Relaxed structures: Fe3PtNi3

Biaxial strain was applied to Fe3PtNi3 in the (0001) plane. Positive strain is tensile. The atoms and the rest of the lattice relaxed, so that the only stress is the imposed one.

Fe3PtNi3 (R3m), -2.4% biaxial strain in the (0001) plane, spin-polarized, relaxed in PBE (VASP):
{"group": "R3m", "cell": {"a": 2.542, "c": 44.498}, "sites": [["Fe", "3a", 0, 0, 0.1418], ["Fe", "3a", 0, 0, 0.2897], ["Fe", "3a", 0, 0, 0.4267], ["Ni", "3a", 0, 0, 0.0017], ["Ni", "3a", 0, 0, 0.7147], ["Ni", "3a", 0, 0, 0.8535], ["Pt", "3a", 0, 0, 0.5719]]}

Fe3PtNi3 (R3m), -1.2% biaxial strain in the (0001) plane, spin-polarized, relaxed in PBE (VASP):
{"group": "R3m", "cell": {"a": 2.573, "c": 44.151}, "sites": [["Fe", "3a", 0, 0, 0.1418], ["Fe", "3a", 0, 0, 0.2896], ["Fe", "3a", 0, 0, 0.4267], ["Ni", "3a", 0, 0, 0.0017], ["Ni", "3a", 0, 0, 0.7148], ["Ni", "3a", 0, 0, 0.8535], ["Pt", "3a", 0, 0, 0.5718]]}

Fe3PtNi3 (R3m), +1.2% biaxial strain in the (0001) plane, spin-polarized, relaxed in PBE (VASP):
{"group": "R3m", "cell": {"a": 2.635, "c": 43.366}, "sites": [["Fe", "3a", 0, 0, 0.5732], ["Fe", "3a", 0, 0, 0.7105], ["Fe", "3a", 0, 0, 0.8582], ["Ni", "3a", 0, 0, 0.1467], ["Ni", "3a", 0, 0, 0.2849], ["Ni", "3a", 0, 0, 0.9983], ["Pt", "3a", 0, 0, 0.4282]]}

Fe3PtNi3 (R3m), +2.4% biaxial strain in the (0001) plane, spin-polarized, relaxed in PBE (VASP):
{"group": "R3m", "cell": {"a": 2.667, "c": 42.913}, "sites": [["Fe", "3a", 0, 0, 0.1416], ["Fe", "3a", 0, 0, 0.2895], ["Fe", "3a", 0, 0, 0.427], ["Ni", "3a", 0, 0, 0.0018], ["Ni", "3a", 0, 0, 0.7153], ["Ni", "3a", 0, 0, 0.8531], ["Pt", "3a", 0, 0, 0.5717]]}

Fe3PtNi3 (R3m), +2.4% biaxial strain in the (0001) plane, other dimensions held, spin-polarized, relaxed in PBE (VASP):
{"group": "R3m", "cell": {"a": 2.667, "c": 43.773}, "sites": [["Fe", "3a", 0, 0, 0.1419], ["Fe", "3a", 0, 0, 0.2894], ["Fe", "3a", 0, 0, 0.4268], ["Ni", "3a", 0, 0, 0.0016], ["Ni", "3a", 0, 0, 0.7152], ["Ni", "3a", 0, 0, 0.8533], ["Pt", "3a", 0, 0, 0.5718]]}
